Relaxed structures: InGa3Al2N6

One point defect at a time was put into InGa3Al2N6: Al vacancy (site 1 of 2); In-on-Ga antisite (site 1 of 3); Ga vacancy (site 3 of 3). The perfect cell has 36 atoms. Its lattice was held, and the atoms relaxed.

InGa3Al2N6 (P3m1), relaxed in PBEsol (VASP):
{"group": "P3m1", "cell": {"a": 3.21, "c": 15.739}, "sites": [["Al", "1a", 0, 0, 0.1639], ["Al", "1b", "1/3", "2/3", 0.3204], ["Ga", "1a", 0, 0, 0.8395], ["Ga", "1b", "1/3", "2/3", 0.0037], ["Ga", "1b", "1/3", "2/3", 0.6754], ["In", "1a", 0, 0, 0.4975], ["N", "1a", 0, 0, 0.284], ["N", "1a", 0, 0, 0.6355], ["N", "1a", 0, 0, 0.9634], ["N", "1b", "1/3", "2/3", 0.1279], ["N", "1b", "1/3", "2/3", 0.4393], ["N", "1b", "1/3", "2/3", 0.7995]]}

A neutral Al vacancy (site 1 of 2) in InGa3Al2N6 (P3m1), 36-atom cell, spin-polarized, relaxed in PBEsol (VASP):
{"group": "P31m", "cell": {"a": 5.561, "c": 15.739}, "sites": [["Al", "2b", "1/3", "2/3", 0.1668], ["Al", "3c", 0, 0.663, 0.32], ["Ga", "1a", 0, 0, 0.8406], ["Ga", "2b", "1/3", "2/3", 0.8383], ["Ga", "3c", 0, 0.6644, 0.0034], ["Ga", "3c", 0, 0.668, 0.6755], ["In", "1a", 0, 0, 0.4968], ["In", "2b", "1/3", "2/3", 0.4989], ["N", "1a", 0, 0, 0.2978], ["N", "1a", 0, 0, 0.6341], ["N", "1a", 0, 0, 0.965], ["N", "2b", "1/3", "2/3", 0.2859], ["N", "2b", "1/3", "2/3", 0.6356], ["N", "2b", "1/3", "2/3", 0.9603], ["N", "3c", 0, 0.6123, 0.1228], ["N", "3c", 0, 0.6644, 0.4399], ["N", "3c", 0, 0.6682, 0.7984]]}

A neutral In-on-Ga antisite (site 1 of 3) in InGa3Al2N6 (P3m1), 36-atom cell, relaxed in PBEsol (VASP):
{"group": "P31m", "cell": {"a": 5.561, "c": 15.739}, "sites": [["Al", "1a", 0, 0, 0.3206], ["Al", "2b", "1/3", "2/3", 0.3184], ["Al", "3c", 0, 0.3322, 0.1641], ["Ga", "1a", 0, 0, 0.0038], ["Ga", "2b", "1/3", "2/3", 0.0058], ["Ga", "2b", "1/3", "2/3", 0.6753], ["Ga", "3c", 0, 0.3366, 0.8422], ["In", "1a", 0, 0, 0.6742], ["In", "3c", 0, 0.3377, 0.4948], ["N", "1a", 0, 0, 0.1277], ["N", "1a", 0, 0, 0.4399], ["N", "1a", 0, 0, 0.809], ["N", "2b", "1/3", "2/3", 0.1292], ["N", "2b", "1/3", "2/3", 0.4363], ["N", "2b", "1/3", "2/3", 0.8], ["N", "3c", 0, 0.332, 0.2835], ["N", "3c", 0, 0.3356, 0.9656], ["N", "3c", 0, 0.3598, 0.6313]]}

A neutral Ga vacancy (site 3 of 3) in InGa3Al2N6 (P3m1), 36-atom cell, spin-polarized, relaxed in PBEsol (VASP):
{"group": "P31m", "cell": {"a": 5.561, "c": 15.739}, "sites": [["Al", "1a", 0, 0, 0.3175], ["Al", "2b", "1/3", "2/3", 0.32], ["Al", "3c", 0, 0.3346, 0.1638], ["Ga", "1a", 0, 0, 0.6758], ["Ga", "2b", "1/3", "2/3", 0.0069], ["Ga", "2b", "1/3", "2/3", 0.6746], ["Ga", "3c", 0, 0.3338, 0.8394], ["In", "3c", 0, 0.3319, 0.4973], ["N", "1a", 0, 0, 0.1417], ["N", "1a", 0, 0, 0.4376], ["N", "1a", 0, 0, 0.7999], ["N", "2b", "1/3", "2/3", 0.1297], ["N", "2b", "1/3", "2/3", 0.4393], ["N", "2b", "1/3", "2/3", 0.7972], ["N", "3c", 0, 0.3324, 0.6344], ["N", "3c", 0, 0.3357, 0.285], ["N", "3c", 0, 0.3738, 0.9596]]}
